Relaxed structures: Y2ZrInO

In Y2ZrInO, every Y atom was replaced by La or Lu. Each began in the structure of Y2ZrInO, and the atoms and the lattice relaxed within its symmetry.

Y2ZrInO (P4/mmm), relaxed in mBEEF (VASP):
{"group": "P4/mmm", "cell": {"a": 4.86, "c": 4.375}, "sites": [["In", "1c", 0.5, 0.5, 0], ["O", "1b", 0, 0, 0.5], ["Y", "2e", 0, 0.5, 0.5], ["Zr", "1a", 0, 0, 0]]}

La2ZrInO (P4/mmm), unstable to distortion according to a learned potential, relaxed in PBEsol (our DFT code):
{"group": "P4/mmm", "cell": {"a": 5.118, "c": 4.359}, "sites": [["In", "1c", 0.5, 0.5, 0], ["La", "2e", 0, 0.5, 0.5], ["O", "1b", 0, 0, 0.5], ["Zr", "1a", 0, 0, 0]]}

La2ZrInO (P4/mmm), unstable to distortion according to a learned potential, relaxed in mBEEF (VASP):
{"group": "P4/mmm", "cell": {"a": 5.199, "c": 4.358}, "sites": [["In", "1c", 0.5, 0.5, 0], ["La", "2e", 0, 0.5, 0.5], ["O", "1b", 0, 0, 0.5], ["Zr", "1a", 0, 0, 0]]}

Lu2ZrInO (P4/mmm), relaxed in PBEsol (our DFT code):
{"group": "P4/mmm", "cell": {"a": 4.547, "c": 4.547}, "sites": [["In", "1c", 0.5, 0.5, 0], ["Lu", "2e", 0, 0.5, 0.5], ["O", "1b", 0, 0, 0.5], ["Zr", "1a", 0, 0, 0]]}

Lu2ZrInO (P4/mmm), relaxed in mBEEF (VASP):
{"group": "P4/mmm", "cell": {"a": 4.55, "c": 4.726}, "sites": [["In", "1c", 0.5, 0.5, 0], ["Lu", "2e", 0, 0.5, 0.5], ["O", "1b", 0, 0, 0.5], ["Zr", "1a", 0, 0, 0]]}

Lu2ZrInO (P4/mmm), held on the lattice of Y2ZrInO, relaxed in r2SCAN (our DFT code):
{"group": "P4/mmm", "cell": {"a": 4.839, "c": 4.403}, "sites": [["In", "1c", 0.5, 0.5, 0], ["Lu", "2e", 0, 0.5, 0.5], ["O", "1b", 0, 0, 0.5], ["Zr", "1a", 0, 0, 0]]}

Lu2ZrInO (P4/mmm), held on the lattice of Y2ZrInO, relaxed in PBEsol (our DFT code):
{"group": "P4/mmm", "cell": {"a": 4.766, "c": 4.387}, "sites": [["In", "1c", 0.5, 0.5, 0], ["Lu", "2e", 0, 0.5, 0.5], ["O", "1b", 0, 0, 0.5], ["Zr", "1a", 0, 0, 0]]}

Lu2ZrInO (P4/mmm), held on the lattice of Y2ZrInO, relaxed in mBEEF (VASP):
{"group": "P4/mmm", "cell": {"a": 4.86, "c": 4.374}, "sites": [["In", "1c", 0.5, 0.5, 0], ["Lu", "2e", 0, 0.5, 0.5], ["O", "1b", 0, 0, 0.5], ["Zr", "1a", 0, 0, 0]]}
